Relaxed structures: WMo

A uniaxial stress strained WMo along [010]. Positive strain is tensile. Indices refer to the conventional cell of the ordered crystal (Pmm2). On the cubic axes of the simpler crystal in which Mo and W aren't told apart, [010] is of the type <110>. The atoms and the rest of the lattice relaxed, so that the only stress is the imposed one.

WMo (Pmm2), -2.4% uniaxial strain along [010], relaxed in PBEsol:
{"group": "Pmm2", "cell": {"a": 4.339, "b": 4.49, "c": 6.315}, "sites": [["Mo", "1a", 0, 0, 0.5005], ["Mo", "1a", 0, 0, 0.9996], ["Mo", "1c", 0.5, 0, 0.7499], ["Mo", "1d", 0.5, 0.5, 0.5001], ["W", "1b", 0, 0.5, 0.2506], ["W", "1b", 0, 0.5, 0.7492], ["W", "1c", 0.5, 0, 0.2506], ["W", "1d", 0.5, 0.5, 0.9996]]}

WMo (Pmm2), -1.2% uniaxial strain along [010], relaxed in PBEsol:
{"group": "Pmm2", "cell": {"a": 4.392, "b": 4.468, "c": 6.296}, "sites": [["Mo", "1a", 0, 0, 0.5004], ["Mo", "1a", 0, 0, 0.9997], ["Mo", "1c", 0.5, 0, 0.7498], ["Mo", "1d", 0.5, 0.5, 0.5002], ["W", "1b", 0, 0.5, 0.2505], ["W", "1b", 0, 0.5, 0.7493], ["W", "1c", 0.5, 0, 0.2506], ["W", "1d", 0.5, 0.5, 0.9995]]}

WMo (Pmm2), +1.2% uniaxial strain along [010], relaxed in PBEsol:
{"group": "Pmm2", "cell": {"a": 4.422, "b": 4.499, "c": 6.266}, "sites": [["Mo", "1a", 0, 0, 0.0002], ["Mo", "1a", 0, 0, 0.4998], ["Mo", "1b", 0, 0.5, 0.2503], ["Mo", "1d", 0.5, 0.5, 0.4997], ["W", "1b", 0, 0.5, 0.7493], ["W", "1c", 0.5, 0, 0.2505], ["W", "1c", 0.5, 0, 0.7497], ["W", "1d", 0.5, 0.5, 0.0005]]}

WMo (Pmm2), +2.4% uniaxial strain along [010], relaxed in PBEsol:
{"group": "Pmm2", "cell": {"a": 4.401, "b": 4.552, "c": 6.255}, "sites": [["Mo", "1a", 0, 0, 0.0002], ["Mo", "1a", 0, 0, 0.4998], ["Mo", "1b", 0, 0.5, 0.2503], ["Mo", "1d", 0.5, 0.5, 0.4997], ["W", "1b", 0, 0.5, 0.7493], ["W", "1c", 0.5, 0, 0.2504], ["W", "1c", 0.5, 0, 0.7497], ["W", "1d", 0.5, 0.5, 0.0005]]}

WMo (Pmm2), +2.4% uniaxial strain along [010], other dimensions held, relaxed in PBEsol:
{"group": "Pmm2", "cell": {"a": 4.444, "b": 4.552, "c": 6.28}, "sites": [["Mo", "1a", 0, 0, 0.0001], ["Mo", "1a", 0, 0, 0.4999], ["Mo", "1b", 0, 0.5, 0.2502], ["Mo", "1d", 0.5, 0.5, 0.4998], ["W", "1b", 0, 0.5, 0.7494], ["W", "1c", 0.5, 0, 0.2504], ["W", "1c", 0.5, 0, 0.7497], ["W", "1d", 0.5, 0.5, 0.0005]]}
